Relaxed structures: CuInS2

Biaxial strain was applied to CuInS2 in the (001) plane. Positive strain is tensile. The atoms and the rest of the lattice relaxed, so that the only stress is the imposed one.

CuInS2 (I-42d), relaxed in LDA (GPAW):
{"group": "I-42d", "cell": {"a": 5.427, "c": 10.928}, "sites": [["Cu", "4a", 0, 0, 0], ["In", "4b", 0, 0, 0.5], ["S", "8d", 0.2172, 0.75, 0.125]]}

CuInS2 (I-42d), relaxed in SOGGA (VASP):
{"group": "I-42d", "cell": {"a": 5.46, "c": 11.013}, "sites": [["Cu", "4a", 0, 0, 0], ["In", "4b", 0, 0, 0.5], ["S", "8d", 0.217, 0.75, 0.125]]}

CuInS2 (I-42d), relaxed in r2SCAN+D3(BJ)-ATM (our DFT code):
{"group": "I-42d", "cell": {"a": 5.5, "c": 11.09}, "sites": [["Cu", "4a", 0, 0, 0], ["In", "4b", 0, 0, 0.5], ["S", "8d", 0.2212, 0.75, 0.125]]}

CuInS2 (I-42d), relaxed in vdW-DF-cx (SIESTA):
{"group": "I-42d", "cell": {"a": 5.53, "c": 11.201}, "sites": [["Cu", "4a", 0, 0, 0], ["In", "4b", 0, 0, 0.5], ["S", "8d", 0.2179, 0.75, 0.125]]}

CuInS2 (I-42d), -3% biaxial strain in the (001) plane, relaxed in r2SCAN (our DFT code):
{"group": "I-42d", "cell": {"a": 5.356, "c": 11.566}, "sites": [["Cu", "4a", 0, 0, 0], ["In", "4b", 0, 0, 0.5], ["S", "8d", 0.2197, 0.75, 0.125]]}

CuInS2 (I-42d), -3% biaxial strain in the (001) plane, relaxed in PBEsol (our DFT code):
{"group": "I-42d", "cell": {"a": 5.318, "c": 11.488}, "sites": [["Cu", "4a", 0, 0, 0], ["In", "4b", 0, 0, 0.5], ["S", "8d", 0.2152, 0.75, 0.125]]}

CuInS2 (I-42d), -3% biaxial strain in the (001) plane, relaxed in SOGGA (VASP):
{"group": "I-42d", "cell": {"a": 5.296, "c": 11.461}, "sites": [["Cu", "4a", 0, 0, 0], ["In", "4b", 0, 0, 0.5], ["S", "8d", 0.2153, 0.75, 0.125]]}

CuInS2 (I-42d), -3% biaxial strain in the (001) plane, relaxed in vdW-DF-cx (SIESTA):
{"group": "I-42d", "cell": {"a": 5.364, "c": 11.643}, "sites": [["Cu", "4a", 0, 0, 0], ["In", "4b", 0, 0, 0.5], ["S", "8d", 0.2161, 0.75, 0.125]]}

CuInS2 (I-42d), -1.5% biaxial strain in the (001) plane, relaxed in r2SCAN (our DFT code):
{"group": "I-42d", "cell": {"a": 5.439, "c": 11.35}, "sites": [["Cu", "4a", 0, 0, 0], ["In", "4b", 0, 0, 0.5], ["S", "8d", 0.2207, 0.75, 0.125]]}

CuInS2 (I-42d), -1.5% biaxial strain in the (001) plane, relaxed in PBEsol (our DFT code):
{"group": "I-42d", "cell": {"a": 5.4, "c": 11.269}, "sites": [["Cu", "4a", 0, 0, 0], ["In", "4b", 0, 0, 0.5], ["S", "8d", 0.2161, 0.75, 0.125]]}

CuInS2 (I-42d), -1.5% biaxial strain in the (001) plane, relaxed in SOGGA (VASP):
{"group": "I-42d", "cell": {"a": 5.378, "c": 11.24}, "sites": [["Cu", "4a", 0, 0, 0], ["In", "4b", 0, 0, 0.5], ["S", "8d", 0.2161, 0.75, 0.125]]}

CuInS2 (I-42d), -1.5% biaxial strain in the (001) plane, relaxed in vdW-DF-cx (SIESTA):
{"group": "I-42d", "cell": {"a": 5.447, "c": 11.423}, "sites": [["Cu", "4a", 0, 0, 0], ["In", "4b", 0, 0, 0.5], ["S", "8d", 0.217, 0.75, 0.125]]}

CuInS2 (I-42d), +1.5% biaxial strain in the (001) plane, relaxed in r2SCAN (our DFT code):
{"group": "I-42d", "cell": {"a": 5.604, "c": 10.909}, "sites": [["Cu", "4a", 0, 0, 0], ["In", "4b", 0, 0, 0.5], ["S", "8d", 0.2227, 0.75, 0.125]]}

CuInS2 (I-42d), +1.5% biaxial strain in the (001) plane, relaxed in PBEsol (our DFT code):
{"group": "I-42d", "cell": {"a": 5.565, "c": 10.821}, "sites": [["Cu", "4a", 0, 0, 0], ["In", "4b", 0, 0, 0.5], ["S", "8d", 0.2179, 0.75, 0.125]]}

CuInS2 (I-42d), +1.5% biaxial strain in the (001) plane, relaxed in SOGGA (VASP):
{"group": "I-42d", "cell": {"a": 5.542, "c": 10.785}, "sites": [["Cu", "4a", 0, 0, 0], ["In", "4b", 0, 0, 0.5], ["S", "8d", 0.2179, 0.75, 0.125]]}

CuInS2 (I-42d), +1.5% biaxial strain in the (001) plane, relaxed in vdW-DF-cx (SIESTA):
{"group": "I-42d", "cell": {"a": 5.613, "c": 10.974}, "sites": [["Cu", "4a", 0, 0, 0], ["In", "4b", 0, 0, 0.5], ["S", "8d", 0.2189, 0.75, 0.125]]}

CuInS2 (I-42d), +3% biaxial strain in the (001) plane, relaxed in r2SCAN (our DFT code):
{"group": "I-42d", "cell": {"a": 5.687, "c": 10.684}, "sites": [["Cu", "4a", 0, 0, 0], ["In", "4b", 0, 0, 0.5], ["S", "8d", 0.2238, 0.75, 0.125]]}

CuInS2 (I-42d), +3% biaxial strain in the (001) plane, relaxed in PBEsol (our DFT code):
{"group": "I-42d", "cell": {"a": 5.647, "c": 10.592}, "sites": [["Cu", "4a", 0, 0, 0], ["In", "4b", 0, 0, 0.5], ["S", "8d", 0.2189, 0.75, 0.125]]}

CuInS2 (I-42d), +3% biaxial strain in the (001) plane, relaxed in LDA (GPAW):
{"group": "I-42d", "cell": {"a": 5.589, "c": 10.475}, "sites": [["Cu", "4a", 0, 0, 0], ["In", "4b", 0, 0, 0.5], ["S", "8d", 0.2188, 0.75, 0.125]]}

CuInS2 (I-42d), +3% biaxial strain in the (001) plane, relaxed in SOGGA (VASP):
{"group": "I-42d", "cell": {"a": 5.624, "c": 10.551}, "sites": [["Cu", "4a", 0, 0, 0], ["In", "4b", 0, 0, 0.5], ["S", "8d", 0.2188, 0.75, 0.125]]}

CuInS2 (I-42d), +3% biaxial strain in the (001) plane, relaxed in r2SCAN+D3(BJ)-ATM (our DFT code):
{"group": "I-42d", "cell": {"a": 5.664, "c": 10.635}, "sites": [["Cu", "4a", 0, 0, 0], ["In", "4b", 0, 0, 0.5], ["S", "8d", 0.2232, 0.75, 0.125]]}

CuInS2 (I-42d), +3% biaxial strain in the (001) plane, relaxed in vdW-DF-cx (SIESTA):
{"group": "I-42d", "cell": {"a": 5.696, "c": 10.747}, "sites": [["Cu", "4a", 0, 0, 0], ["In", "4b", 0, 0, 0.5], ["S", "8d", 0.2199, 0.75, 0.125]]}

CuInS2 (I-42d), +3% biaxial strain in the (001) plane, other dimensions held, relaxed in r2SCAN (our DFT code):
{"group": "I-42d", "cell": {"a": 5.687, "c": 11.132}, "sites": [["Cu", "4a", 0, 0, 0], ["In", "4b", 0, 0, 0.5], ["S", "8d", 0.2253, 0.75, 0.125]]}

CuInS2 (I-42d), +3% biaxial strain in the (001) plane, other dimensions held, relaxed in PBEsol (our DFT code):
{"group": "I-42d", "cell": {"a": 5.647, "c": 11.046}, "sites": [["Cu", "4a", 0, 0, 0], ["In", "4b", 0, 0, 0.5], ["S", "8d", 0.2197, 0.75, 0.125]]}

CuInS2 (I-42d), +3% biaxial strain in the (001) plane, other dimensions held, relaxed in SOGGA (VASP):
{"group": "I-42d", "cell": {"a": 5.624, "c": 11.012}, "sites": [["Cu", "4a", 0, 0, 0], ["In", "4b", 0, 0, 0.5], ["S", "8d", 0.2197, 0.75, 0.125]]}

CuInS2 (I-42d), +3% biaxial strain in the (001) plane, other dimensions held, relaxed in vdW-DF-cx (SIESTA):
{"group": "I-42d", "cell": {"a": 5.696, "c": 11.202}, "sites": [["Cu", "4a", 0, 0, 0], ["In", "4b", 0, 0, 0.5], ["S", "8d", 0.2208, 0.75, 0.125]]}
